Relaxed structures: Mn2FePd3

Shear strain was applied to Mn2FePd3 between [100] and [001]. The strain is the decrease of the right angle between them, in hundredths of a radian. Indices refer to the conventional cell of the ordered crystal (Cmmm). On the tetragonal axes of the simpler crystal in which Mn and Fe aren't told apart, [001] is of the type <001> and [100] is of the type <110>. Only the atoms relaxed in the strained cells.

Mn2FePd3 (Cmmm), spin-polarized, relaxed in LDA (GPAW):
{"group": "Cmmm", "cell": {"a": 3.815, "b": 11.535, "c": 3.608}, "sites": [["Fe", "2b", 0, 0.5, 0], ["Mn", "4i", 0, 0.1626, 0], ["Pd", "2d", 0, 0, 0.5], ["Pd", "4j", 0, 0.3338, 0.5]]}

Mn2FePd3 (Cmmm), spin-polarized, relaxed in PBEsol (VASP):
{"group": "Cmmm", "cell": {"a": 3.936, "b": 11.801, "c": 3.589}, "sites": [["Fe", "2b", 0, 0.5, 0], ["Mn", "4i", 0, 0.1632, 0], ["Pd", "2d", 0, 0, 0.5], ["Pd", "4j", 0, 0.3344, 0.5]]}

Mn2FePd3 (Cmmm), +1.8% shear strain between [100] and [001], spin-polarized, relaxed in LDA (GPAW):
{"group": "C2/m", "cell": {"a": 3.815, "b": 11.536, "c": 3.608, "beta": 91.03}, "sites": [["Fe", "2a", 0, 0, 0], ["Mn", "4g", 0, 0.3374, 0], ["Pd", "2d", 0, 0.5, 0.5], ["Pd", "4h", 0, 0.1662, 0.5]]}

Mn2FePd3 (Cmmm), +1.8% shear strain between [100] and [001], spin-polarized, relaxed in PBEsol (VASP):
{"group": "C2/m", "cell": {"a": 3.937, "b": 11.803, "c": 3.588, "beta": 91.03}, "sites": [["Fe", "2a", 0, 0, 0], ["Mn", "4g", 0, 0.3368, 0], ["Pd", "2d", 0, 0.5, 0.5], ["Pd", "4h", 0, 0.1656, 0.5]]}

Mn2FePd3 (Cmmm), +3.6% shear strain between [100] and [001], spin-polarized, relaxed in LDA (GPAW) (doubtful):
{"group": "C2/m", "cell": {"a": 3.815, "b": 11.536, "c": 3.609, "beta": 92.06}, "sites": [["Fe", "2a", 0, 0, 0], ["Mn", "4g", 0, 0.3373, 0], ["Pd", "2d", 0, 0.5, 0.5], ["Pd", "4h", 0, 0.1662, 0.5]]}

Mn2FePd3 (Cmmm), +3.6% shear strain between [100] and [001], spin-polarized, relaxed in PBEsol (VASP):
{"group": "C2/m", "cell": {"a": 3.937, "b": 11.803, "c": 3.589, "beta": 92.07}, "sites": [["Fe", "2b", 0, 0.5, 0], ["Mn", "4g", 0, 0.1633, 0], ["Pd", "2c", 0, 0, 0.5], ["Pd", "4h", 0, 0.3344, 0.5]]}

Mn2FePd3 (Cmmm), +5.4% shear strain between [100] and [001], spin-polarized, relaxed in LDA (GPAW) (doubtful):
{"group": "C2/m", "cell": {"a": 3.816, "b": 11.536, "c": 3.61, "beta": 93.1}, "sites": [["Fe", "2b", 0, 0.5, 0], ["Mn", "4g", 0, 0.1626, 0], ["Pd", "2c", 0, 0, 0.5], ["Pd", "4h", 0, 0.3338, 0.5]]}

Mn2FePd3 (Cmmm), +5.4% shear strain between [100] and [001], spin-polarized, relaxed in PBEsol (VASP):
{"group": "C2/m", "cell": {"a": 3.938, "b": 11.803, "c": 3.59, "beta": 93.1}, "sites": [["Fe", "2a", 0, 0, 0], ["Mn", "4g", 0, 0.3367, 0], ["Pd", "2d", 0, 0.5, 0.5], ["Pd", "4h", 0, 0.1656, 0.5]]}
